Yb4Ag3PtSb4 (P-43m)

This crystal was derived from YbPtSb (F-43m) by replacing 75% of the Pt by Ag in an ordered pattern.

Method
Our DFT code relaxed the cell in r2SCAN, with our DFT code's soft PAW datasets, plane waves to 500 eV, Gaussian smearing of 0.1 eV. A copy was also relaxed with PBEsol (our DFT code) and the machine-learned potential PET-OMat-S.

Computing times, on virtual CPUs of a shared AMD EPYC server
Method | k-points | One run
r2SCAN (our DFT code) | 5×5×5 | 3.9 min on 1 CPU
PBEsol (our DFT code) | 5×5×5 | 2.1 min on 1 CPU
LAK (VASP) | 5×5×5 | not given
PET-OMat-S | n/a | under 1 s on 1 CPU
One run is the wall time to compute the 12-atom cell from scratch, at fixed geometry with those k-points, plus any analysis of its bands, orbitals and charges, which differs between methods.

The density of states is a broadened average over interpolated bands, and can be 20% or more from the value at the Fermi level itself.

Structure
The crystal is cubic (P-43m). Its primitive cell in extended XYZ format, in Å:
12
Lattice="0 6.7052 0 6.7052 0 0 0 0 -6.7052" pbc="T T T"
Sb 3.33 3.33 -3.33
Sb 0.023 3.33 -0.023
Sb 3.33 0.023 -0.023
Sb 0.023 0.023 -3.33
Yb 0.033 0.033 -0.033
Yb 3.319 0.033 -3.319
Yb 0.033 3.319 -3.319
Yb 3.319 3.319 -0.033
Ag 5.029 5.029 -1.676
Ag 1.676 5.029 -5.029
Ag 5.029 1.676 -5.029
Pt 1.676 1.676 -1.676

Stability
At 0 K, r2SCAN finds no imaginary vibration at the zone centre. Its r2SCAN energy of mixing from YbPtSb and YbAgSb in the F-43m structure is −15 meV/atom.

Properties
Method | Formation energy (eV/atom) | Volume per atom (Å³) | Bulk modulus (GPa) | Density of states within 0.4 eV of E_F (states/eV per atom)
r2SCAN | −0.830 | 25.12 | n/a | 5.45
PBEsol | −0.718 | 24.36 | 70 | 5.53
PET-OMat-S | −0.617 | 24.80 | 63 | n/a

It has no band gap in r2SCAN, and the states at the Fermi level are mainly Yb f. LAK in the program VASP disagrees on the density of states within 0.4 eV of E_F, giving 0.31 states/eV per atom. OptB86b-vdW in the program VASP disagrees on the density of states within 0.4 eV of E_F, giving 0.33 states/eV per atom.